Relaxed structures: UCrC2

In UCrC2, one C atom in 16 (6-fold site) was replaced by B, O or Si. All runs used one cell of 32 atoms, in which the atoms and the lattice relaxed.

UCrC2 (Pnma), relaxed in r2SCAN:
{"group": "Pnma", "cell": {"a": 5.469, "b": 3.125, "c": 10.681}, "sites": [["C", "4c", 0.1685, 0.25, 0.7539], ["C", "4c", 0.226, 0.25, 0.4889], ["Cr", "4c", 0.0746, 0.75, 0.4022], ["U", "4c", 0.0769, 0.25, 0.1419]]}

UCrC2 (Pnma), relaxed in PBEsol:
{"group": "Pnma", "cell": {"a": 5.438, "b": 3.081, "c": 10.607}, "sites": [["C", "4c", 0.1703, 0.25, 0.7537], ["C", "4c", 0.2259, 0.25, 0.4891], ["Cr", "4c", 0.0742, 0.75, 0.4009], ["U", "4c", 0.0773, 0.25, 0.1409]]}

UCrC2 (Pnma), relaxed in r2SCAN+rVV10:
{"group": "Pnma", "cell": {"a": 5.462, "b": 3.115, "c": 10.656}, "sites": [["C", "4c", 0.1688, 0.25, 0.7539], ["C", "4c", 0.2261, 0.25, 0.4889], ["Cr", "4c", 0.0745, 0.75, 0.402], ["U", "4c", 0.0771, 0.25, 0.1418]]}

B substituting for C (6-fold site) in UCrC2 (Pnma), 1 in 16, relaxed in r2SCAN:
32
Lattice="0 -6.2687 0 5.4798 -3.1343 0.007 0.0135 3.1343 10.6865" pbc="T T T"
C 1.493 -7.05 0.122
C 1.493 -3.92 0.122
Cr 2.319 -5.485 1.038
Cr 2.315 -2.351 1.05
U 5.028 -7.005 1.502
U 5.028 -3.965 1.502
B 0.937 -5.485 2.644
C 0.925 -2.351 2.636
C 3.614 -5.485 2.743
C 3.725 -2.351 2.695
U 2.351 -3.87 3.848
U 2.351 -0.831 3.848
Cr 5.085 -5.485 4.307
Cr 5.082 -2.351 4.327
C 4.26 -7.047 5.239
C 4.26 -3.923 5.239
C 1.262 0.784 5.443
C 1.236 -2.351 5.485
Cr 0.423 -3.924 6.392
Cr 0.423 -0.777 6.392
U 3.174 -5.485 6.859
U 3.172 -2.351 6.873
C 1.829 -3.919 7.975
C 1.829 -0.782 7.975
C 4.571 -3.917 8.06
C 4.571 -0.784 8.06
U 0.429 -2.351 9.172
U 0.433 0.784 9.16
Cr 3.156 -3.924 9.634
Cr 3.156 -0.778 9.634
C 3.974 -2.351 10.548
C 3.986 0.784 10.572

B substituting for C (6-fold site) in UCrC2 (Pnma), 1 in 16, relaxed in PBEsol:
32
Lattice="0 -6.1772 0 5.4507 -3.0886 0.0049 0.0095 3.0886 10.6185" pbc="T T T"
C 1.487 -6.949 0.118
C 1.487 -3.861 0.118
Cr 2.315 -5.405 1.037
Cr 2.31 -2.316 1.057
U 5 -6.897 1.481
U 5 -3.913 1.481
B 0.944 -5.405 2.631
C 0.929 -2.316 2.619
C 3.6 -5.405 2.726
C 3.718 -2.316 2.67
U 2.335 -3.804 3.835
U 2.335 -0.829 3.835
Cr 5.055 -5.405 4.265
Cr 5.052 -2.316 4.286
C 4.235 -6.944 5.207
C 4.235 -3.866 5.207
C 1.255 0.772 5.403
C 1.222 -2.316 5.451
Cr 0.416 -3.869 6.364
Cr 0.416 -0.764 6.364
U 3.155 -5.405 6.804
U 3.153 -2.316 6.819
C 1.805 -3.862 7.926
C 1.805 -0.771 7.926
C 4.532 -3.86 8.004
C 4.532 -0.772 8.004
U 0.425 -2.316 9.124
U 0.429 0.772 9.112
Cr 3.134 -3.869 9.559
Cr 3.134 -0.763 9.559
C 3.949 -2.316 10.476
C 3.966 0.772 10.508

B substituting for C (6-fold site) in UCrC2 (Pnma), 1 in 16, relaxed in r2SCAN+rVV10:
32
Lattice="0 -6.2468 0 5.4714 -3.1234 0.0064 0.0124 3.1234 10.6634" pbc="T T T"
C 1.49 -7.025 0.122
C 1.49 -3.907 0.122
Cr 2.317 -5.466 1.038
Cr 2.313 -2.343 1.05
U 5.02 -6.981 1.497
U 5.02 -3.951 1.497
B 0.937 -5.466 2.638
C 0.925 -2.343 2.63
C 3.612 -5.466 2.736
C 3.72 -2.343 2.689
U 2.345 -3.857 3.841
U 2.345 -0.828 3.841
Cr 5.076 -5.466 4.295
Cr 5.074 -2.343 4.314
C 4.252 -7.022 5.227
C 4.252 -3.91 5.227
C 1.26 0.781 5.432
C 1.234 -2.343 5.473
Cr 0.422 -3.911 6.38
Cr 0.422 -0.774 6.38
U 3.169 -5.466 6.843
U 3.168 -2.343 6.856
C 1.823 -3.906 7.959
C 4.561 -3.904 8.042
C 1.823 -0.78 7.959
C 4.561 -0.781 8.042
U 0.432 0.781 9.141
U 0.429 -2.343 9.153
Cr 3.15 -3.911 9.611
Cr 3.15 -0.774 9.611
C 3.968 -2.343 10.524
C 3.982 0.781 10.549

Si substituting for C (6-fold site) in UCrC2 (Pnma), 1 in 16, relaxed in r2SCAN:
32
Lattice="0 -6.3119 0 5.4712 -3.1559 0.0374 0.0724 3.1559 10.8593" pbc="T T T"
C 1.473 -7.128 0.082
C 1.473 -3.918 0.082
Cr 2.269 -5.523 0.919
Cr 2.306 -2.367 1.031
U 4.941 -6.842 1.464
U 4.941 -4.204 1.464
Si 0.789 -5.523 2.741
C 0.956 -2.367 2.715
C 4.065 -2.367 2.701
C 3.43 -5.523 2.844
U 2.443 -3.779 3.954
U 2.443 -0.955 3.954
Cr 5.147 -5.523 4.47
Cr 5.054 -2.367 4.663
C 4.302 -7.048 5.417
C 4.302 -3.998 5.417
C 1.289 -2.367 5.622
C 1.328 0.789 5.551
Cr 0.495 -3.943 6.532
Cr 0.495 -0.791 6.532
U 3.222 -5.523 6.981
U 3.228 -2.367 7.038
C 1.884 -3.949 8.111
C 1.884 -0.785 8.111
C 4.625 -3.96 8.22
C 4.625 -0.774 8.22
U 0.466 -2.367 9.332
U 0.477 0.789 9.277
Cr 3.189 -3.994 9.767
Cr 3.189 -0.74 9.767
C 3.933 -2.367 10.606
C 4.035 0.789 10.763

Si substituting for C (6-fold site) in UCrC2 (Pnma), 1 in 16, relaxed in PBEsol:
32
Lattice="0 -6.2159 0 5.4552 -3.108 0.0246 0.0475 3.108 10.7555" pbc="T T T"
C 1.476 -7.017 0.083
C 1.476 -3.861 0.083
Cr 2.312 -5.439 0.902
Cr 2.305 -2.331 1.045
U 4.923 -6.772 1.45
U 4.923 -4.106 1.45
Si 0.877 -5.439 2.701
C 0.939 -2.331 2.677
C 3.937 -2.331 2.652
C 3.438 -5.439 2.815
U 2.421 -3.704 3.935
U 2.421 -0.958 3.935
Cr 5.099 -5.439 4.386
Cr 5.028 -2.331 4.553
C 4.277 -6.951 5.356
C 4.277 -3.927 5.356
C 1.31 0.777 5.472
C 1.25 -2.331 5.567
Cr 0.471 -3.892 6.474
Cr 0.471 -0.77 6.474
U 3.193 -5.439 6.897
U 3.195 -2.331 6.959
C 1.844 -3.888 8.036
C 1.844 -0.774 8.036
C 4.578 -3.898 8.125
C 4.578 -0.764 8.125
U 0.451 -2.331 9.248
U 0.458 0.777 9.204
Cr 3.162 -3.937 9.658
Cr 3.162 -0.725 9.658
C 3.932 -2.331 10.502
C 4.016 0.777 10.667

Si substituting for C (6-fold site) in UCrC2 (Pnma), 1 in 16, relaxed in r2SCAN+rVV10:
32
Lattice="0 -6.2877 0 5.4656 -3.1439 0.0345 0.0667 3.1439 10.828" pbc="T T T"
C 1.473 -7.099 0.084
C 1.473 -3.905 0.084
Cr 2.278 -5.502 0.919
Cr 2.306 -2.358 1.034
U 4.935 -6.823 1.46
U 4.935 -4.18 1.46
Si 0.803 -5.502 2.732
C 0.953 -2.358 2.704
C 4.035 -2.358 2.686
C 3.436 -5.502 2.84
U 2.436 -3.763 3.944
U 2.436 -0.953 3.944
Cr 5.132 -5.502 4.446
Cr 5.044 -2.358 4.638
C 4.293 -7.021 5.398
C 4.293 -3.983 5.398
C 1.324 0.786 5.529
C 1.281 -2.358 5.605
Cr 0.489 -3.929 6.513
Cr 0.489 -0.786 6.513
U 3.215 -5.502 6.958
U 3.221 -2.358 7.015
C 1.874 -3.933 8.088
C 1.874 -0.783 8.088
C 4.613 -3.944 8.193
C 4.613 -0.772 8.193
U 0.464 -2.358 9.305
U 0.473 0.786 9.253
Cr 3.181 -3.98 9.735
Cr 3.181 -0.736 9.735
C 3.929 -2.358 10.573
C 4.031 0.786 10.733
